Relaxed structures from a DFT study of interstitial Mo in C (Fd-3m)

They can include metastable forms and reference structures, such as a clean host or a free molecule. Learned potentials proposed many of the starting structures, and made any amorphous part.

A periodic cell (C280Mo, charge +2), relaxed in r2SCAN:
281
Lattice="0 -7.1195 10.6792 -7.1195 -10.6792 0 10.6792 0 -7.1195" pbc="T T T"
C 4 -10.226 -6.672
C 9.342 -1.326 -6.678
C 3.114 -9.337 -5.788
C 4.897 -7.567 -5.788
C 6.685 -5.783 -5.792
C 8.48 -4 -5.807
C 8.464 -0.429 -5.797
C 5.875 -3.096 -4.967
C 2.231 -10.223 -4.899
C 4.006 -8.453 -4.896
C 5.793 -6.68 -4.897
C 7.612 -4.894 -4.933
C 9.35 -3.107 -4.894
C 7.594 -1.313 -4.913
C 5.161 -2.036 -4.195
C 6.767 -3.992 -4.076
C 3.121 -11.111 -4.003
C 1.345 -9.329 -4.011
C 4.895 -9.337 -4
C 3.11 -7.57 -4.009
C 6.68 -7.563 -3.999
C 4.909 -5.789 -4.009
C 8.48 -2.205 -4.015
C 6.727 -0.385 -4.02
Mo 3.728 -2.854 -3.377
C 5.916 -4.891 -3.206
C 2.242 -11.997 -3.116
C 0.472 -10.204 -3.118
C 4.008 -10.226 -3.112
C 2.223 -8.456 -3.114
C 5.784 -8.449 -3.112
C 0.4 -6.713 -3.116
C 3.994 -6.686 -3.102
C 7.578 -6.678 -3.117
C 2.129 -5.003 -3.124
C 7.615 -3.089 -3.133
C 5.872 -1.263 -3.133
C 5.305 -3.782 -2.444
C 3.122 -12.895 -2.223
C -2.221 -11.106 -2.225
C 1.364 -11.096 -2.226
C 4.896 -11.118 -2.222
C -0.451 -9.345 -2.224
C 3.12 -9.338 -2.222
C 1.294 -7.602 -2.221
C 4.889 -7.564 -2.221
C 2.994 -5.899 -2.212
C -0.466 -5.797 -2.224
C 6.7 -5.78 -2.236
C 1.301 -4.016 -2.217
C 8.472 -3.995 -2.228
C 6.766 -2.149 -2.233
C 4.128 -4.16 -2.067
C 2.95 -2.071 -1.915
C 2.236 -13.786 -1.335
C 0.493 -11.971 -1.333
C 4.009 -12.008 -1.333
C -1.334 -10.229 -1.329
C 2.237 -10.221 -1.332
C 5.784 -10.231 -1.334
C -3.117 -8.452 -1.331
C 0.425 -8.472 -1.327
C 4.002 -8.455 -1.33
C 7.561 -8.449 -1.338
C -1.346 -6.682 -1.331
C 2.156 -6.743 -1.316
C 5.768 -6.659 -1.346
C 0.422 -4.908 -1.326
C 7.578 -4.884 -1.34
C 5.914 -3.018 -1.336
C 4 -1.274 -1.254
C 3.768 -5.06 -1.171
C 2.129 -3.105 -1.23
C 6.668 -7.553 -0.452
C 3.119 -14.68 -0.445
C 1.353 -12.891 -0.444
C 4.896 -12.901 -0.446
C -4.01 -11.074 -0.388
C -0.438 -11.117 -0.443
C 3.121 -11.119 -0.443
C 1.33 -9.35 -0.438
C -2.229 -9.338 -0.436
C 4.894 -9.342 -0.444
C -4.005 -7.563 -0.444
C -0.458 -7.573 -0.438
C 3.096 -7.588 -0.431
C -2.228 -5.787 -0.446
C 1.297 -5.805 -0.425
C 4.859 -5.808 -0.42
C 8.458 -5.779 -0.45
C -0.457 -4.006 -0.442
C 6.698 -3.987 -0.447
C 1.264 -2.214 -0.382
C 4.904 -2.215 -0.438
C 2.994 -4.015 -0.332
C 0.458 -13.784 0.448
C 4.008 -13.792 0.443
C 2.234 -12.009 0.448
C 5.786 -12.014 0.442
C 4.008 -10.234 0.446
C -4.893 -8.45 0.449
C 5.782 -8.449 0.44
C -3.114 -6.677 0.444
C 7.56 -6.664 0.434
C -1.331 -4.899 0.438
C 5.765 -4.878 0.428
C 9.345 -4.889 0.44
C -1.33 -12.008 0.454
C -3.117 -10.209 0.475
C 0.444 -10.234 0.452
C -1.34 -8.456 0.453
C 2.216 -8.467 0.457
C 0.425 -6.687 0.458
C 3.989 -6.699 0.47
C 2.156 -4.912 0.513
C 0.406 -3.113 0.48
C 3.99 -3.123 0.459
C 2.207 -1.32 0.476
C 1.339 -14.68 1.33
C -4.016 -12.897 1.348
C -0.444 -12.902 1.335
C 3.119 -12.904 1.332
C -2.227 -11.118 1.345
C 1.336 -11.125 1.337
C 4.898 -11.125 1.331
C 3.114 -9.351 1.338
C -0.446 -9.346 1.341
C 6.676 -9.339 1.326
C -2.226 -7.565 1.341
C 1.327 -7.573 1.344
C 4.889 -7.572 1.341
C 8.451 -7.556 1.324
C -0.453 -5.79 1.344
C 6.667 -5.773 1.318
C 10.229 -5.778 1.332
C 4.884 -4 1.334
C -0.459 -2.216 1.349
C -5.793 -11.111 1.35
C -4.005 -9.33 1.352
C 3.095 -5.795 1.36
C 1.294 -4.007 1.376
C 4.003 -15.573 2.218
C -1.341 -13.789 2.22
C 2.226 -13.796 2.217
C -6.678 -12.005 2.233
C -3.12 -12.01 2.23
C 0.444 -12.015 2.221
C 4.01 -12.017 2.219
C -4.897 -10.225 2.235
C -1.337 -10.234 2.23
C 2.227 -10.239 2.226
C 5.79 -10.234 2.215
C 0.443 -8.459 2.232
C 4.004 -8.46 2.226
C -3.114 -8.449 2.235
C 7.569 -8.447 2.208
C -1.333 -6.68 2.23
C 2.214 -6.684 2.239
C 5.782 -6.663 2.21
C 9.337 -6.667 2.217
C 0.426 -4.899 2.248
C 3.996 -4.889 2.224
C 7.559 -4.886 2.213
C 2.212 -3.113 2.238
C 1.33 -16.457 3.102
C -0.451 -14.679 3.104
C 3.114 -14.694 3.099
C -5.789 -12.897 3.122
C -2.232 -12.902 3.112
C 1.329 -12.912 3.102
C 4.898 -12.909 3.105
C -4.009 -11.119 3.12
C -0.452 -11.13 3.111
C 3.117 -11.133 3.107
C 6.682 -11.122 3.102
C 1.335 -9.353 3.116
C -2.225 -9.344 3.12
C 4.904 -9.342 3.102
C 8.465 -9.336 3.095
C -0.443 -7.57 3.121
C 3.116 -7.566 3.115
C 6.682 -7.551 3.09
C -2.21 -5.785 3.111
C 1.328 -5.789 3.127
C 4.892 -5.769 3.098
C -0.449 -4.002 3.125
C 3.107 -4.002 3.119
C -1.338 -15.564 3.993
C 2.222 -15.576 3.993
C -3.122 -13.791 4.003
C 0.439 -13.797 3.995
C 4.007 -13.82 3.978
C -4.897 -12.009 4.008
C -1.345 -12.016 4
C 2.223 -12.035 3.983
C 5.794 -12.018 3.994
C -3.118 -10.232 4.007
C 0.434 -10.241 3.997
C 4.018 -10.241 3.987
C 7.594 -10.229 3.971
C -1.333 -8.457 4.008
C 2.227 -8.458 4.005
C 5.805 -8.439 3.969
C 0.445 -6.68 4.013
C 4.009 -6.651 3.981
C 7.566 -6.664 3.99
C -1.329 -4.892 4.008
C 2.219 -4.894 4.008
C 0.445 -3.11 4.01
C 3.114 -12.959 4.844
C 6.73 -9.328 4.833
C 4.92 -7.51 4.838
C -0.441 -16.448 4.878
C -2.233 -14.682 4.888
C 1.327 -14.693 4.881
C -4.009 -12.901 4.894
C -0.464 -12.914 4.883
C 1.304 -11.159 4.865
C -2.231 -11.125 4.894
C 4.904 -11.123 4.874
C -0.447 -9.351 4.896
C 3.14 -9.354 4.869
C -4.007 -9.34 4.896
C -2.219 -7.565 4.895
C 1.34 -7.572 4.9
C -0.442 -5.785 4.898
C 3.116 -5.779 4.891
C 1.334 -4.002 4.897
C 4.006 -12.095 5.724
C 2.189 -10.275 5.741
C 4.073 -8.384 5.712
C -3.118 -15.571 5.781
C 0.442 -15.571 5.775
C -4.896 -13.792 5.784
C -1.349 -13.8 5.779
C 2.21 -13.821 5.77
C -3.12 -12.014 5.783
C 0.413 -12.037 5.777
C -1.342 -10.236 5.783
C 0.444 -8.457 5.785
C -1.332 -6.673 5.784
C 2.226 -6.673 5.783
C 5.802 -6.643 5.767
C 0.446 -4.893 5.785
C 2.952 -11.438 6.522
C -2.224 -16.456 6.668
C -4.008 -14.682 6.672
C -0.469 -14.7 6.669
C 1.262 -12.969 6.665
C -2.234 -12.907 6.671
C -4.006 -11.123 6.673
C -0.461 -11.133 6.671
C 1.312 -9.362 6.688
C -2.23 -9.341 6.672
C -0.447 -7.565 6.676
C 3.137 -7.54 6.68
C 1.336 -5.782 6.677
C -3.107 -17.339 7.568
C -4.894 -15.571 7.564
C -1.346 -15.579 7.563
C -3.119 -13.796 7.562
C -1.347 -12.021 7.562
C -3.117 -10.232 7.56
C 0.425 -10.245 7.571
C -1.34 -8.451 7.56
C 2.188 -8.412 7.602
C 0.434 -6.664 7.564
C -2.229 -11.125 8.449
C -4.007 -16.456 8.46
C -5.784 -14.683 8.451
C -2.232 -14.686 8.454
C -4.005 -12.905 8.451
C -0.456 -9.342 8.455
C 1.304 -7.533 8.484
C -4.892 -13.796 9.34
C -3.115 -12.017 9.338
C -1.337 -10.234 9.337
C -4.899 -17.333 9.363
C 0.417 -8.446 9.361
C -5.79 -16.452 10.241
C -0.458 -7.551 10.237

A periodic cell (C280Mo), relaxed in r2SCAN with forces of up to 0.22 eV/Å left:
281
Lattice="0 -7.1195 10.6792 -7.1195 -10.6792 0 10.6792 0 -7.1195" pbc="T T T"
C 4.003 -10.226 -6.672
C 9.345 -1.325 -6.677
C 3.118 -9.335 -5.786
C 4.9 -7.56 -5.782
C 6.689 -5.781 -5.789
C 8.49 -4.003 -5.811
C 8.467 -0.43 -5.793
C 5.884 -3.097 -4.959
C 2.236 -10.222 -4.898
C 4.008 -8.447 -4.892
C 5.792 -6.668 -4.887
C 7.627 -4.892 -4.937
C 9.359 -3.107 -4.896
C 7.599 -1.316 -4.909
C 5.164 -2.059 -4.172
C 6.793 -4.001 -4.076
C 3.128 -11.11 -4.004
C 1.351 -9.327 -4.009
C 4.899 -9.335 -4
C 3.116 -7.558 -4.002
C 6.683 -7.561 -3.998
C 4.914 -5.763 -3.99
C 8.492 -2.205 -4.014
C 6.733 -0.39 -4.012
Mo 3.846 -2.981 -3.251
C 5.977 -4.895 -3.189
C 2.251 -11.995 -3.116
C 0.479 -10.203 -3.118
C 4.013 -10.223 -3.112
C 2.227 -8.45 -3.112
C 5.786 -8.446 -3.11
C 0.402 -6.711 -3.117
C 3.998 -6.669 -3.092
C 7.596 -6.69 -3.112
C 2.136 -4.979 -3.127
C 7.634 -3.089 -3.133
C 5.88 -1.271 -3.132
C 5.408 -3.854 -2.372
C 3.13 -12.894 -2.222
C -2.221 -11.118 -2.228
C 1.375 -11.091 -2.223
C 4.9 -11.117 -2.223
C -0.451 -9.35 -2.224
C 3.125 -9.334 -2.221
C 1.292 -7.603 -2.219
C 4.894 -7.557 -2.22
C 2.999 -5.889 -2.191
C -0.465 -5.798 -2.225
C 6.734 -5.796 -2.237
C 1.3 -4.016 -2.22
C 8.485 -3.997 -2.225
C 6.791 -2.149 -2.225
C 4.198 -4.188 -2.041
C 2.902 -2.036 -1.988
C 2.245 -13.786 -1.332
C 0.508 -11.967 -1.335
C 4.015 -12.008 -1.332
C -1.336 -10.237 -1.333
C 2.245 -10.219 -1.331
C 5.787 -10.23 -1.333
C -3.117 -8.455 -1.332
C 0.424 -8.476 -1.329
C 4.006 -8.452 -1.328
C 7.564 -8.451 -1.337
C -1.345 -6.684 -1.333
C 2.152 -6.744 -1.319
C 5.775 -6.658 -1.344
C 0.424 -4.908 -1.329
C 7.6 -4.892 -1.332
C 2.136 -3.105 -1.254
C 5.974 -3.037 -1.33
C 3.986 -1.293 -1.283
C 3.754 -5.075 -1.153
C 6.671 -7.553 -0.45
C 4.908 -2.236 -0.464
C 3.124 -14.679 -0.442
C 1.364 -12.89 -0.439
C 4.9 -12.901 -0.444
C -4.007 -11.084 -0.403
C -0.435 -11.12 -0.446
C 3.127 -11.117 -0.441
C 1.332 -9.351 -0.439
C -2.229 -9.344 -0.439
C 4.897 -9.342 -0.442
C -4.003 -7.564 -0.443
C -0.459 -7.576 -0.438
C 3.096 -7.589 -0.43
C -2.226 -5.789 -0.446
C 1.295 -5.808 -0.425
C 4.855 -5.814 -0.413
C 8.468 -5.781 -0.445
C -0.453 -4.008 -0.445
C 6.732 -3.986 -0.43
C 1.271 -2.221 -0.395
C 2.997 -4.038 -0.341
C 4.012 -13.792 0.446
C -1.334 -12.018 0.441
C 5.788 -12.014 0.445
C 0.445 -10.238 0.449
C 4.011 -10.234 0.449
C -1.34 -8.46 0.45
C 5.784 -8.451 0.444
C -3.113 -6.677 0.445
C 7.563 -6.666 0.437
C -1.325 -4.899 0.435
C 5.772 -4.88 0.43
C 9.348 -4.886 0.447
C 3.992 -3.135 0.442
C 0.475 -13.788 0.461
C 2.24 -12.009 0.45
C -3.121 -10.215 0.467
C 2.218 -8.469 0.457
C -4.893 -8.448 0.452
C 0.426 -6.689 0.457
C 3.991 -6.705 0.477
C 2.151 -4.91 0.515
C 0.41 -3.113 0.476
C 2.21 -1.326 0.465
C 1.347 -14.677 1.34
C -4.012 -12.905 1.336
C -0.443 -12.904 1.332
C 3.124 -12.903 1.337
C -5.788 -11.114 1.345
C -2.229 -11.123 1.334
C 1.337 -11.127 1.336
C 4.901 -11.125 1.335
C 3.114 -9.353 1.342
C -4.004 -9.331 1.349
C -0.448 -9.349 1.338
C 6.677 -9.341 1.33
C -2.225 -7.567 1.34
C 1.328 -7.575 1.344
C 4.888 -7.578 1.348
C 8.451 -7.557 1.327
C -0.449 -5.793 1.343
C 6.669 -5.775 1.322
C 10.225 -5.771 1.333
C 4.886 -4.004 1.33
C -0.453 -2.217 1.346
C 3.093 -5.798 1.361
C 1.293 -4.011 1.376
C 4.003 -15.572 2.222
C -1.34 -13.793 2.218
C 2.232 -13.796 2.224
C -6.673 -12.005 2.23
C -3.121 -12.015 2.222
C 0.441 -12.017 2.219
C 4.012 -12.017 2.224
C -4.895 -10.225 2.232
C -1.342 -10.239 2.22
C 2.226 -10.242 2.228
C 5.791 -10.235 2.22
C 0.444 -8.463 2.23
C 4.005 -8.465 2.233
C -3.115 -8.45 2.233
C 7.57 -8.448 2.213
C -1.327 -6.683 2.229
C 2.216 -6.687 2.241
C 5.783 -6.669 2.216
C 9.337 -6.665 2.221
C 0.428 -4.9 2.249
C 3.997 -4.894 2.224
C 7.562 -4.888 2.218
C 2.215 -3.116 2.234
C 1.331 -16.458 3.107
C -0.45 -14.681 3.106
C 3.118 -14.691 3.105
C -5.784 -12.899 3.12
C -2.233 -12.905 3.109
C 1.331 -12.91 3.105
C 4.901 -12.908 3.111
C -4.007 -11.121 3.116
C -0.461 -11.129 3.101
C 3.117 -11.133 3.111
C 6.685 -11.123 3.105
C 1.332 -9.355 3.115
C -2.226 -9.346 3.116
C 4.902 -9.348 3.111
C 8.469 -9.338 3.095
C -0.44 -7.573 3.12
C 3.114 -7.573 3.121
C 6.681 -7.555 3.099
C -2.2 -5.79 3.11
C 1.329 -5.792 3.128
C 4.892 -5.776 3.104
C -0.444 -4.004 3.126
C 3.109 -4.006 3.117
C -1.337 -15.569 3.996
C 2.224 -15.574 3.998
C -3.121 -13.795 4.002
C 0.439 -13.797 3.997
C 4.007 -13.814 3.986
C -4.894 -12.01 4.006
C -1.347 -12.019 3.996
C 2.217 -12.029 3.986
C 5.795 -12.015 4
C -3.118 -10.233 4.005
C 0.419 -10.246 3.983
C 4.015 -10.242 3.999
C 7.601 -10.229 3.971
C -1.33 -8.463 4.007
C 2.227 -8.466 4.012
C 5.804 -8.446 3.981
C 0.448 -6.684 4.014
C 4.009 -6.662 3.99
C 7.567 -6.667 3.996
C -1.321 -4.895 4.009
C 2.222 -4.898 4.009
C 0.45 -3.111 4.009
C 1.283 -11.14 4.848
C 6.736 -9.336 4.839
C -0.442 -16.453 4.884
C -2.233 -14.686 4.889
C 1.33 -14.689 4.886
C -4.007 -12.903 4.894
C -0.465 -12.914 4.884
C 3.117 -12.946 4.855
C -2.232 -11.126 4.891
C 4.906 -11.122 4.885
C -0.45 -9.353 4.891
C 3.126 -9.365 4.887
C -4.005 -9.34 4.896
C -2.21 -7.573 4.893
C 1.339 -7.576 4.903
C 4.909 -7.532 4.859
C -0.437 -5.788 4.899
C 3.115 -5.786 4.895
C 1.337 -4.004 4.897
C 3.992 -12.067 5.743
C 2.158 -10.287 5.729
C 4.057 -8.418 5.745
C -3.118 -15.576 5.782
C 0.444 -15.572 5.778
C -4.894 -13.794 5.785
C -1.349 -13.803 5.778
C 2.213 -13.812 5.776
C -3.119 -12.016 5.782
C 0.41 -12.033 5.772
C -1.343 -10.238 5.781
C 0.441 -8.462 5.787
C -1.328 -6.678 5.785
C 2.227 -6.68 5.789
C 5.8 -6.654 5.774
C 0.45 -4.894 5.786
C 2.904 -11.365 6.483
C -2.227 -16.464 6.671
C -4.006 -14.685 6.673
C -0.468 -14.701 6.67
C 1.267 -12.958 6.67
C -2.233 -12.909 6.671
C -4.004 -11.123 6.673
C -0.462 -11.133 6.67
C 1.311 -9.36 6.684
C -2.229 -9.343 6.672
C -0.448 -7.564 6.675
C 3.123 -7.558 6.69
C 1.333 -5.782 6.678
C -3.112 -17.351 7.567
C -4.894 -15.573 7.565
C -1.346 -15.584 7.563
C -3.118 -13.798 7.563
C -1.346 -12.022 7.562
C -3.115 -10.234 7.561
C 0.425 -10.243 7.567
C -1.34 -8.452 7.561
C 2.158 -8.402 7.612
C 0.421 -6.653 7.568
C -2.228 -11.126 8.45
C -4.007 -16.46 8.459
C -5.782 -14.683 8.454
C -2.232 -14.689 8.454
C -4.003 -12.906 8.452
C -0.456 -9.342 8.453
C 1.284 -7.518 8.464
C -4.891 -13.795 9.343
C -3.113 -12.018 9.34
C -1.334 -10.234 9.336
C -4.904 -17.335 9.356
C 0.415 -8.442 9.356
C -5.788 -16.452 10.24
C -0.457 -7.552 10.236

A periodic cell (C280Mo, charge -1, net moment 1 μB), relaxed in r2SCAN with forces of up to 0.17 eV/Å left:
281
Lattice="0 -7.1195 10.6792 -7.1195 -10.6792 0 10.6792 0 -7.1195" pbc="T T T"
C 9.358 -1.384 -6.738
C 3.339 -9.474 -5.953
C 4.92 -7.573 -5.778
C 6.676 -5.777 -5.775
C 8.455 -3.996 -5.781
C 2.385 -10.338 -5.17
C 1.683 -9.187 -4.851
C 4.084 -8.495 -4.889
C 5.797 -6.671 -4.885
C 7.567 -4.886 -4.89
C 5.793 -3.108 -4.896
C 9.348 -3.105 -4.898
C 7.589 -1.319 -4.912
C 3.126 -11.107 -4.053
C 4.928 -9.353 -3.999
C 6.681 -7.56 -3.995
C 4.915 -5.778 -3.986
C 6.683 -3.993 -4.001
C 4.9 -2.222 -4.008
C 8.459 -2.207 -4.013
C 6.694 -0.411 -4.016
C 3.203 -7.552 -3.892
C 1.157 -9.067 -3.633
C 2.218 -11.98 -3.137
C 3.99 -10.209 -3.128
C 5.798 -8.45 -3.1
C 4.056 -6.663 -3.054
C 7.57 -6.669 -3.109
C 2.227 -4.902 -3.112
C 5.799 -4.886 -3.108
C 4.013 -3.116 -3.116
C 7.572 -3.101 -3.118
C 5.801 -1.32 -3.122
C 0.412 -10.18 -3.04
C 0.411 -6.606 -3.023
C 2.221 -8.348 -2.933
C 3.109 -12.883 -2.236
C -2.217 -11.116 -2.228
C 1.327 -11.104 -2.211
C 4.877 -11.11 -2.231
C -0.493 -9.324 -2.159
C 3.117 -9.316 -2.178
C 4.922 -7.557 -2.19
C 3.122 -5.771 -2.197
C 6.684 -5.779 -2.217
C -0.459 -5.725 -2.17
C 1.335 -4.004 -2.225
C 4.903 -3.999 -2.222
C 8.458 -3.994 -2.226
C 3.123 -2.227 -2.232
C 6.682 -2.214 -2.227
C 1.33 -7.476 -2.111
C 2.224 -13.782 -1.34
C 0.447 -12.006 -1.328
C 3.995 -12.001 -1.339
C -1.356 -10.222 -1.304
C 2.222 -10.222 -1.315
C 5.767 -10.221 -1.335
C 7.567 -8.453 -1.333
C -3.137 -8.447 -1.311
C 0.427 -8.424 -1.283
C 4.015 -8.443 -1.303
C -1.354 -6.653 -1.304
C 5.802 -6.672 -1.318
C 2.219 -6.619 -1.268
C 0.437 -4.862 -1.304
C 4.011 -4.885 -1.326
C 7.572 -4.889 -1.334
C 2.231 -3.118 -1.343
C 5.793 -3.109 -1.337
C 4.019 -1.337 -1.345
C 3.116 -14.678 -0.451
C -3.983 -11.133 -0.457
C 1.348 -2.234 -0.456
C 4.902 -2.225 -0.45
C 1.333 -12.9 -0.442
C 4.884 -12.896 -0.449
C -0.45 -11.117 -0.435
C 3.107 -11.118 -0.436
C -2.24 -9.339 -0.423
C 1.325 -9.33 -0.423
C 4.891 -9.337 -0.433
C -4.012 -7.561 -0.432
C 6.683 -7.563 -0.438
C -0.462 -7.545 -0.412
C 3.112 -7.548 -0.42
C -2.236 -5.771 -0.429
C 4.899 -5.782 -0.439
C 8.46 -5.784 -0.447
C 1.328 -5.747 -0.408
C -0.446 -3.989 -0.434
C 3.115 -3.999 -0.446
C 6.68 -4.002 -0.446
C -6.533 -10.312 0.344
C 0.448 -13.794 0.445
C 4.003 -13.79 0.44
C -1.333 -12.014 0.446
C 2.221 -12.012 0.45
C 5.766 -12.006 0.446
C -4.877 -8.461 0.442
C 5.783 -8.458 0.444
C 7.572 -6.677 0.442
C 5.787 -4.894 0.442
C 9.351 -4.894 0.438
C 0.451 -3.111 0.446
C 4.006 -3.119 0.435
C 2.26 -1.361 0.433
C -3.113 -10.237 0.452
C 0.44 -10.227 0.454
C 3.997 -10.231 0.453
C -1.347 -8.445 0.464
C 2.218 -8.447 0.462
C -3.12 -6.666 0.457
C 0.435 -6.657 0.467
C 4.001 -6.671 0.452
C -1.339 -4.883 0.455
C 2.216 -4.877 0.458
C 1.34 -14.687 1.333
C -3.99 -12.916 1.328
C -0.45 -12.906 1.331
C 3.109 -12.905 1.338
C -5.725 -11.162 1.308
C -2.224 -11.127 1.339
C 1.326 -11.12 1.337
C 4.883 -11.124 1.339
C 6.669 -9.355 1.32
C -3.996 -9.349 1.339
C -0.453 -9.34 1.344
C 3.106 -9.345 1.344
C -2.231 -7.557 1.348
C 1.324 -7.559 1.346
C 4.887 -7.57 1.327
C 8.462 -7.576 1.317
C -0.451 -5.773 1.348
C 3.096 -5.78 1.329
C 6.677 -5.788 1.329
C 10.25 -5.79 1.315
C 1.335 -3.995 1.343
C 4.878 -4.008 1.314
C -0.435 -2.231 1.32
C 4.048 -15.579 2.184
C -1.366 -13.802 2.196
C 2.228 -13.804 2.227
C -6.653 -12.022 2.209
C -3.115 -12.02 2.225
C 0.445 -12.011 2.221
C 3.999 -12.018 2.23
C -4.872 -10.248 2.224
C -1.339 -10.233 2.229
C 2.217 -10.24 2.232
C 5.778 -10.239 2.222
C -3.114 -8.451 2.232
C 0.437 -8.454 2.232
C 3.997 -8.46 2.226
C 7.563 -8.483 2.19
C -1.339 -6.667 2.234
C 2.212 -6.674 2.227
C 5.772 -6.69 2.198
C 9.361 -6.691 2.198
C 0.441 -4.886 2.232
C 3.974 -4.9 2.199
C 7.571 -4.893 2.219
C 2.226 -3.113 2.225
C 1.359 -16.476 3.092
C -0.483 -14.676 3.072
C 3.176 -14.692 3.069
C -5.78 -12.902 3.108
C -2.238 -12.906 3.111
C 1.319 -12.92 3.125
C 4.9 -12.903 3.119
C -4.001 -11.127 3.114
C -0.455 -11.123 3.116
C 3.106 -11.139 3.123
C 6.67 -11.122 3.117
C 1.325 -9.351 3.118
C 4.886 -9.355 3.112
C 8.46 -9.37 3.079
C -2.228 -9.341 3.119
C -0.45 -7.562 3.12
C 3.097 -7.574 3.113
C 6.672 -7.609 3.056
C -2.224 -5.776 3.121
C 1.328 -5.782 3.117
C 4.834 -5.803 3.061
C -0.446 -3.995 3.116
C 3.104 -4.007 3.111
C 2.428 -15.655 3.911
C -1.413 -15.641 3.931
C 0.324 -13.711 3.92
C 7.549 -6.744 3.928
C -3.128 -13.795 4.004
C 4.031 -13.8 4.002
C -4.904 -12.007 4.001
C -1.376 -11.988 4.007
C 2.22 -12.04 4.019
C 5.787 -12.011 4.008
C -3.125 -10.224 4.008
C 0.44 -10.243 4.006
C 3.998 -10.245 4.006
C 7.567 -10.234 3.998
C -1.336 -8.454 4.007
C 2.214 -8.466 4.003
C 5.777 -8.471 3.99
C 0.441 -6.674 4.006
C 3.978 -6.692 3.992
C -1.333 -4.887 4.007
C 2.217 -4.894 4.003
C 0.442 -3.104 4.001
C -0.615 -16.678 4.711
C 8.485 -7.631 4.792
C -2.262 -14.698 4.905
C -4.022 -12.896 4.894
C -0.496 -12.858 4.876
C 3.15 -12.914 4.91
C -2.252 -11.105 4.894
C 1.33 -11.141 4.898
C 4.902 -11.12 4.899
C 3.102 -9.363 4.894
C -4.007 -9.336 4.9
C -0.448 -9.349 4.894
C 6.68 -9.338 4.889
C -2.223 -7.563 4.897
C 1.33 -7.57 4.892
C 4.857 -7.604 4.89
C -0.445 -5.781 4.894
C 3.103 -5.79 4.889
C 1.329 -3.998 4.891
C 2.001 -15.06 5.153
Mo 0.22 -15.148 5.412
C -3.131 -15.578 5.786
C -4.905 -13.788 5.783
C -1.436 -13.717 5.847
C -3.157 -11.984 5.788
C 0.435 -12.025 5.779
C 4.024 -12.011 5.791
C -1.342 -10.234 5.782
C 2.22 -10.25 5.781
C 0.445 -8.461 5.779
C 3.987 -8.477 5.776
C -1.331 -6.674 5.782
C 2.222 -6.68 5.777
C 5.75 -6.715 5.757
C 0.445 -4.891 5.78
C 2.376 -13.825 5.852
C -2.229 -16.457 6.669
C -4.015 -14.679 6.673
C 1.328 -12.927 6.678
C -2.294 -12.85 6.69
C -4.033 -11.109 6.67
C -0.452 -11.127 6.673
C 3.119 -11.13 6.675
C 1.336 -9.354 6.667
C -2.227 -9.346 6.67
C -0.441 -7.57 6.666
C 3.115 -7.571 6.665
C 1.337 -5.786 6.665
C -0.639 -14.492 6.921
C 0.454 -6.681 7.549
C -3.106 -17.352 7.552
C -4.888 -15.573 7.551
C -1.395 -15.541 7.635
C -3.15 -13.778 7.582
C -1.357 -11.99 7.577
C -3.128 -10.234 7.556
C 0.445 -10.242 7.554
C -1.33 -8.462 7.552
C 2.232 -8.462 7.551
C -3.99 -16.465 8.438
C -5.769 -14.684 8.434
C -0.439 -9.357 8.435
C 1.352 -7.574 8.432
C -2.279 -14.671 8.504
C -4.024 -12.894 8.462
C -2.237 -11.117 8.451
C -4.855 -17.362 9.308
C -4.898 -13.79 9.347
C -3.124 -12.007 9.348
C -1.337 -10.242 9.329
C 0.462 -8.476 9.311
C -5.717 -16.484 10.179
C -0.408 -7.6 10.183
